Relaxed structures: LuCoIrGe2

Biaxial strain was applied to LuCoIrGe2 in the (001) plane. Positive strain is tensile. The atoms and the rest of the lattice relaxed, so that the only stress is the imposed one.

LuCoIrGe2 (I-4m2), relaxed in r2SCAN (our DFT code):
{"group": "I-4m2", "cell": {"a": 3.992, "c": 10.164}, "sites": [["Co", "2c", 0, 0.5, 0.25], ["Ge", "4e", 0, 0, 0.3787], ["Ir", "2d", 0, 0.5, 0.75], ["Lu", "2a", 0, 0, 0]]}

LuCoIrGe2 (I-4m2), relaxed in rMS-RPBEl (VASP):
{"group": "I-4m2", "cell": {"a": 3.986, "c": 10.157}, "sites": [["Co", "2c", 0, 0.5, 0.25], ["Ge", "4e", 0, 0, 0.3786], ["Ir", "2d", 0, 0.5, 0.75], ["Lu", "2a", 0, 0, 0]]}

LuCoIrGe2 (I-4m2), relaxed in r2SCAN+SOC (our DFT code):
{"group": "I-4m2", "cell": {"a": 3.991, "c": 10.159}, "sites": [["Co", "2c", 0, 0.5, 0.25], ["Ge", "4e", 0, 0, 0.3788], ["Ir", "2d", 0, 0.5, 0.75], ["Lu", "2a", 0, 0, 0]]}

LuCoIrGe2 (I-4m2), relaxed in rev-vdW-DF2 (CP2K):
{"group": "I-4m2", "cell": {"a": 4.012, "c": 10.226}, "sites": [["Co", "2c", 0, 0.5, 0.25], ["Ge", "4e", 0, 0, 0.3793], ["Ir", "2d", 0, 0.5, 0.75], ["Lu", "2a", 0, 0, 0]]}

LuCoIrGe2 (I-4m2), -1.5% biaxial strain in the (001) plane, relaxed in r2SCAN (our DFT code):
{"group": "I-4m2", "cell": {"a": 3.932, "c": 10.289}, "sites": [["Co", "2c", 0, 0.5, 0.25], ["Ge", "4e", 0, 0, 0.3797], ["Ir", "2d", 0, 0.5, 0.75], ["Lu", "2a", 0, 0, 0]]}

LuCoIrGe2 (I-4m2), -1.5% biaxial strain in the (001) plane, relaxed in PBEsol (our DFT code):
{"group": "I-4m2", "cell": {"a": 3.908, "c": 10.277}, "sites": [["Co", "2c", 0, 0.5, 0.25], ["Ge", "4e", 0, 0, 0.3804], ["Ir", "2d", 0, 0.5, 0.75], ["Lu", "2a", 0, 0, 0]]}

LuCoIrGe2 (I-4m2), -1.5% biaxial strain in the (001) plane, relaxed in r2SCAN+SOC (our DFT code):
{"group": "I-4m2", "cell": {"a": 3.931, "c": 10.285}, "sites": [["Co", "2c", 0, 0.5, 0.25], ["Ge", "4e", 0, 0, 0.3798], ["Ir", "2d", 0, 0.5, 0.75], ["Lu", "2a", 0, 0, 0]]}

LuCoIrGe2 (I-4m2), -1.5% biaxial strain in the (001) plane, relaxed in HSE06 (our DFT code):
{"group": "I-4m2", "cell": {"a": 3.946, "c": 10.235}, "sites": [["Co", "2c", 0, 0.5, 0.25], ["Ge", "4e", 0, 0, 0.3783], ["Ir", "2d", 0, 0.5, 0.75], ["Lu", "2a", 0, 0, 0]]}

LuCoIrGe2 (I-4m2), -1.5% biaxial strain in the (001) plane, relaxed in rev-vdW-DF2 (CP2K):
{"group": "I-4m2", "cell": {"a": 3.952, "c": 10.355}, "sites": [["Co", "2c", 0, 0.5, 0.25], ["Ge", "4e", 0, 0, 0.3804], ["Ir", "2d", 0, 0.5, 0.75], ["Lu", "2a", 0, 0, 0]]}

LuCoIrGe2 (I-4m2), -0.75% biaxial strain in the (001) plane, relaxed in r2SCAN (our DFT code):
{"group": "I-4m2", "cell": {"a": 3.962, "c": 10.226}, "sites": [["Co", "2c", 0, 0.5, 0.25], ["Ge", "4e", 0, 0, 0.3792], ["Ir", "2d", 0, 0.5, 0.75], ["Lu", "2a", 0, 0, 0]]}

LuCoIrGe2 (I-4m2), -0.75% biaxial strain in the (001) plane, relaxed in PBEsol (our DFT code):
{"group": "I-4m2", "cell": {"a": 3.938, "c": 10.213}, "sites": [["Co", "2c", 0, 0.5, 0.25], ["Ge", "4e", 0, 0, 0.3799], ["Ir", "2d", 0, 0.5, 0.75], ["Lu", "2a", 0, 0, 0]]}

LuCoIrGe2 (I-4m2), -0.75% biaxial strain in the (001) plane, relaxed in r2SCAN+SOC (our DFT code):
{"group": "I-4m2", "cell": {"a": 3.961, "c": 10.221}, "sites": [["Co", "2c", 0, 0.5, 0.25], ["Ge", "4e", 0, 0, 0.3793], ["Ir", "2d", 0, 0.5, 0.75], ["Lu", "2a", 0, 0, 0]]}

LuCoIrGe2 (I-4m2), -0.75% biaxial strain in the (001) plane, relaxed in HSE06 (our DFT code):
{"group": "I-4m2", "cell": {"a": 3.976, "c": 10.174}, "sites": [["Co", "2c", 0, 0.5, 0.25], ["Ge", "4e", 0, 0, 0.3778], ["Ir", "2d", 0, 0.5, 0.75], ["Lu", "2a", 0, 0, 0]]}

LuCoIrGe2 (I-4m2), -0.75% biaxial strain in the (001) plane, relaxed in rev-vdW-DF2 (CP2K):
{"group": "I-4m2", "cell": {"a": 3.982, "c": 10.289}, "sites": [["Co", "2c", 0, 0.5, 0.25], ["Ge", "4e", 0, 0, 0.3799], ["Ir", "2d", 0, 0.5, 0.75], ["Lu", "2a", 0, 0, 0]]}

LuCoIrGe2 (I-4m2), +0.75% biaxial strain in the (001) plane, relaxed in r2SCAN (our DFT code):
{"group": "I-4m2", "cell": {"a": 4.022, "c": 10.104}, "sites": [["Co", "2c", 0, 0.5, 0.25], ["Ge", "4e", 0, 0, 0.3781], ["Ir", "2d", 0, 0.5, 0.75], ["Lu", "2a", 0, 0, 0]]}

LuCoIrGe2 (I-4m2), +0.75% biaxial strain in the (001) plane, relaxed in PBEsol (our DFT code):
{"group": "I-4m2", "cell": {"a": 3.997, "c": 10.087}, "sites": [["Co", "2c", 0, 0.5, 0.25], ["Ge", "4e", 0, 0, 0.3788], ["Ir", "2d", 0, 0.5, 0.75], ["Lu", "2a", 0, 0, 0]]}

LuCoIrGe2 (I-4m2), +0.75% biaxial strain in the (001) plane, relaxed in r2SCAN+SOC (our DFT code):
{"group": "I-4m2", "cell": {"a": 4.021, "c": 10.098}, "sites": [["Co", "2c", 0, 0.5, 0.25], ["Ge", "4e", 0, 0, 0.3783], ["Ir", "2d", 0, 0.5, 0.75], ["Lu", "2a", 0, 0, 0]]}

LuCoIrGe2 (I-4m2), +0.75% biaxial strain in the (001) plane, relaxed in HSE06 (our DFT code):
{"group": "I-4m2", "cell": {"a": 4.036, "c": 10.057}, "sites": [["Co", "2c", 0, 0.5, 0.25], ["Ge", "4e", 0, 0, 0.3768], ["Ir", "2d", 0, 0.5, 0.75], ["Lu", "2a", 0, 0, 0]]}

LuCoIrGe2 (I-4m2), +0.75% biaxial strain in the (001) plane, relaxed in rev-vdW-DF2 (CP2K):
{"group": "I-4m2", "cell": {"a": 4.042, "c": 10.162}, "sites": [["Co", "2c", 0, 0.5, 0.25], ["Ge", "4e", 0, 0, 0.3788], ["Ir", "2d", 0, 0.5, 0.75], ["Lu", "2a", 0, 0, 0]]}

LuCoIrGe2 (I-4m2), +1.5% biaxial strain in the (001) plane, relaxed in r2SCAN (our DFT code):
{"group": "I-4m2", "cell": {"a": 4.052, "c": 10.043}, "sites": [["Co", "2c", 0, 0.5, 0.25], ["Ge", "4e", 0, 0, 0.3776], ["Ir", "2d", 0, 0.5, 0.75], ["Lu", "2a", 0, 0, 0]]}

LuCoIrGe2 (I-4m2), +1.5% biaxial strain in the (001) plane, relaxed in PBEsol (our DFT code):
{"group": "I-4m2", "cell": {"a": 4.027, "c": 10.022}, "sites": [["Co", "2c", 0, 0.5, 0.25], ["Ge", "4e", 0, 0, 0.3781], ["Ir", "2d", 0, 0.5, 0.75], ["Lu", "2a", 0, 0, 0]]}

LuCoIrGe2 (I-4m2), +1.5% biaxial strain in the (001) plane, relaxed in rMS-RPBEl (VASP):
{"group": "I-4m2", "cell": {"a": 4.046, "c": 10.042}, "sites": [["Co", "2c", 0, 0.5, 0.25], ["Ge", "4e", 0, 0, 0.3779], ["Ir", "2d", 0, 0.5, 0.75], ["Lu", "2a", 0, 0, 0]]}

LuCoIrGe2 (I-4m2), +1.5% biaxial strain in the (001) plane, relaxed in r2SCAN+SOC (our DFT code):
{"group": "I-4m2", "cell": {"a": 4.051, "c": 10.037}, "sites": [["Co", "2c", 0, 0.5, 0.25], ["Ge", "4e", 0, 0, 0.3777], ["Ir", "2d", 0, 0.5, 0.75], ["Lu", "2a", 0, 0, 0]]}

LuCoIrGe2 (I-4m2), +1.5% biaxial strain in the (001) plane, relaxed in HSE06 (our DFT code):
{"group": "I-4m2", "cell": {"a": 4.066, "c": 10.002}, "sites": [["Co", "2c", 0, 0.5, 0.25], ["Ge", "4e", 0, 0, 0.3763], ["Ir", "2d", 0, 0.5, 0.75], ["Lu", "2a", 0, 0, 0]]}

LuCoIrGe2 (I-4m2), +1.5% biaxial strain in the (001) plane, relaxed in rev-vdW-DF2 (CP2K):
{"group": "I-4m2", "cell": {"a": 4.072, "c": 10.097}, "sites": [["Co", "2c", 0, 0.5, 0.25], ["Ge", "4e", 0, 0, 0.3781], ["Ir", "2d", 0, 0.5, 0.75], ["Lu", "2a", 0, 0, 0]]}

LuCoIrGe2 (I-4m2), +1.5% biaxial strain in the (001) plane, other dimensions held, relaxed in r2SCAN (our DFT code):
{"group": "I-4m2", "cell": {"a": 4.052, "c": 10.165}, "sites": [["Co", "2c", 0, 0.5, 0.25], ["Ge", "4e", 0, 0, 0.3774], ["Ir", "2d", 0, 0.5, 0.75], ["Lu", "2a", 0, 0, 0]]}

LuCoIrGe2 (I-4m2), +1.5% biaxial strain in the (001) plane, other dimensions held, relaxed in PBEsol (our DFT code):
{"group": "I-4m2", "cell": {"a": 4.027, "c": 10.149}, "sites": [["Co", "2c", 0, 0.5, 0.25], ["Ge", "4e", 0, 0, 0.378], ["Ir", "2d", 0, 0.5, 0.75], ["Lu", "2a", 0, 0, 0]]}

LuCoIrGe2 (I-4m2), +1.5% biaxial strain in the (001) plane, other dimensions held, relaxed in r2SCAN+SOC (our DFT code):
{"group": "I-4m2", "cell": {"a": 4.051, "c": 10.159}, "sites": [["Co", "2c", 0, 0.5, 0.25], ["Ge", "4e", 0, 0, 0.3776], ["Ir", "2d", 0, 0.5, 0.75], ["Lu", "2a", 0, 0, 0]]}

LuCoIrGe2 (I-4m2), +1.5% biaxial strain in the (001) plane, other dimensions held, relaxed in HSE06 (our DFT code):
{"group": "I-4m2", "cell": {"a": 4.066, "c": 10.115}, "sites": [["Co", "2c", 0, 0.5, 0.25], ["Ge", "4e", 0, 0, 0.3761], ["Ir", "2d", 0, 0.5, 0.75], ["Lu", "2a", 0, 0, 0]]}

LuCoIrGe2 (I-4m2), +1.5% biaxial strain in the (001) plane, other dimensions held, relaxed in rev-vdW-DF2 (CP2K):
{"group": "I-4m2", "cell": {"a": 4.072, "c": 10.226}, "sites": [["Co", "2c", 0, 0.5, 0.25], ["Ge", "4e", 0, 0, 0.378], ["Ir", "2d", 0, 0.5, 0.75], ["Lu", "2a", 0, 0, 0]]}
